Computed properties of Zr3RhCo2Ga3 (P-62m)

The starting structure is a calculated one from the Open Quantum Materials Database.

Method
The geometry is from r2SCAN (our DFT code, 500 eV cutoff) under symmetry constraints. Single-point runs followed with the hybrid HSE06 (our DFT code). Values from PBEsol (our DFT code) and the machine-learned potential PET-OMat-S follow a separate relaxation.

Computing times, on virtual CPUs of a shared AMD EPYC server
Method | k-points | One run
r2SCAN (our DFT code) | 5×5×9 | 47 s on 1 CPU
r2SCAN (VASP) | 5×5×9 | not given
PBEsol (our DFT code) | 5×5×9 | 27 s on 1 CPU
r2SCAN (our DFT code, second run) | 5×5×9 | 33 s on 1 CPU
HSE06 (our DFT code) | 5×5×9 | 1.9 min on 6 CPUs
HSEsol (our DFT code) | 5×5×9 | 72 s on 6 CPUs
PET-OMat-S | n/a | under 1 s on 1 CPU
One run is the wall time to compute the 9-atom cell from scratch, at fixed geometry with those k-points, plus any analysis of its bands, orbitals and charges, which differs between methods.

The properties listed below are for a state with no moment on Co. HSE06 tends to make a metal's bands too wide and its moments too large, so a GGA is often nearer to measurement. The density of states is a broadened average over interpolated bands, and can be 20% or more from the value at the Fermi level itself.

Structure
The crystal is hexagonal, P-62m (No. 189), with a = 7.032 Å, c = 3.331 Å. Its sites are Co 2d (1/3, 2/3, 1/2); Ga 3g (0, 0.2747, 1/2); Zr 3f (0, 0.5965, 0); Rh 1a (0, 0, 0).

Stability
At 0 K, PBEsol finds no imaginary vibration at the zone centre.

Properties
Property | Method and value
Formation energy (eV/atom) | r2SCAN gives −0.640, PBEsol gives −0.686, PET-OMat-S gives −0.659
Volume per atom (Å³) | r2SCAN gives 15.85, PBEsol gives 15.57, PET-OMat-S gives 16.15
Bulk modulus (GPa) | PBEsol gives 164, PET-OMat-S gives 143
Density of states at E_F (states/eV per atom) | r2SCAN gives 0.64, HSE06 gives 0.42, PBEsol gives 0.67
Shear modulus (GPa) | PBEsol gives 61, PET-OMat-S gives 63
Debye temperature from elasticity (K) | PBEsol gives 363, PET-OMat-S gives 368
Highest phonon at Γ (cm⁻¹) | PBEsol gives 251, PET-OMat-S gives 242

It has no band gap in r2SCAN, and the states at the Fermi level are mainly Co d and Zr d. It has none in HSE06 or HSEsol either.